Crystal record: Hg2InGa4 (C2/m)

Hg2InGa4 was built from Ag2InGa4 (C2/m) by replacing Ag by Hg.

How was it computed?
GPAW relaxed the cell in PBEsol, with GPAW's PBE PAW data sets, plane waves to 550 eV, Gaussian smearing of 0.1 eV. A copy was also relaxed with the machine-learned potential PET-MAD-S 1.6.

Computing times, on virtual CPUs of a shared AMD EPYC server
Method | k-points | One run
PBEsol (GPAW) | 8×8×7 | 3.3 min on 4 CPUs
r2SCAN (VASP) | 8×8×7 | not given
PET-MAD-S 1.6 | n/a | under 1 s on 1 CPU
One run is the wall time to compute the 7-atom cell from scratch, at fixed geometry with those k-points, plus any analysis of its bands, orbitals and charges, which differs between methods.

An atom moved by 0.9 Å as the cell relaxed, so its bonds may not be those that it was built with. The cell's proportions changed by 32% as it relaxed. The density of states is a broadened average over interpolated bands, and can be 20% or more from the value at the Fermi level itself.

Where are the atoms?
The crystal is monoclinic (C2/m). Its primitive cell in POSCAR format:
Hg2InGa4
1.0
5.1225 -2.7034 -0.8057
5.1225 2.7034 -0.8057
-3.1943 0 5.7849
Ga Hg In
4 2 1
Direct
0.8997 0.3951 0.7414
0.1003 0.6049 0.2586
0.6049 0.1003 0.2586
0.3951 0.8997 0.7414
0.3644 0.3644 0.6732
0.6356 0.6356 0.3268
0 0 0

What does the calculation predict?
Property | PBEsol | PET-MAD-S 1.6
Formation energy (eV/atom) | 0.023 | 0.104
Volume per atom (Å³) | 20.90 | 21.33
Bulk modulus (GPa) | n/a | 47
Density of states at E_F (states/eV per atom) | 0.41 | n/a

It has no band gap in PBEsol.

What is known of its stability?
At 0 K, PET-MAD-S 1.6 finds a vibration that is very soft or unstable. In PBEsol it is unstable against its elements.